NaLi2Cd6O6I3 (C222)

This crystal was derived from NaHg2O2I (P6222) by replacing Hg by Cd, then replacing 66.7% of the Na by Li in an ordered pattern.

PBEsol: plane-wave DFT (VASP), gave the structure
HSEsol: hybrid DFT (VASP), at the PBEsol geometry
MACE-MPA-0+D3(BJ): machine-learned potential, relaxed for itself

Computing times, on virtual CPUs of a shared server
Method | k-points | One run
PBEsol (VASP) | 4×4×2 | 3.9 min on 6 CPUs
r2SCAN (VASP) | 4×4×2 | 9.7 min on 6 CPUs
HSEsol (VASP) | 2×2×1 | 14 min on 2 CPUs
MACE-MPA-0+D3(BJ) | n/a | under 1 s on 1 CPU
One run is the wall time to compute the 18-atom cell from scratch, at fixed geometry with those k-points, plus any analysis of its bands, orbitals and charges, which differs between methods.

A machine-learned potential finds that this structure, once disturbed, distorts and gains at least 40 meV per atom. Spin-orbit coupling is left out of the properties listed below, though the crystal holds I. The formation energy's elemental references include the I2 molecule.

Orthorhombic, C222 (No. 21), with a = 6.575 Å, b = 11.134 Å, c = 9.512 Å
O 4h (0, 0.1382, 1/2), 8l (0.210, 0.0685, 0.186)
Li 4i (0, 0, 0.342)
Na 2a (0, 0, 0)
I 2c (0, 1/2, 1/2), 4k (1/4, 3/4, 0.157)
Cd 4k (1/4, 1/4, 0.514), 4k (1/4, 1/4, 0.176), 4j (0, 1/2, 0.184)

Na has 4 I at 3.56 and 4 O at 2.37 Å; Li has 4 O at 2.15 to 2.17 Å; Cd has 3 I at 3.01 to 3.29 and 2 O at 2.04 to 2.07 Å.

Method | Band gap (eV) | Formation energy (eV/atom) | Volume per atom (Å³) | Harmonic-mean electron mass (m_e)
PBEsol | 1.50 | −1.052 | 19.34 | 0.337
HSEsol | 2.57 | n/a | n/a | n/a
MACE-MPA-0+D3(BJ) | n/a | −1.150 | 19.72 | n/a

In PBEsol the gap is indirect; the valence edge is mainly O p and I p.

At 0 K, MACE-MPA-0+D3(BJ) finds a vibration that is very soft or unstable.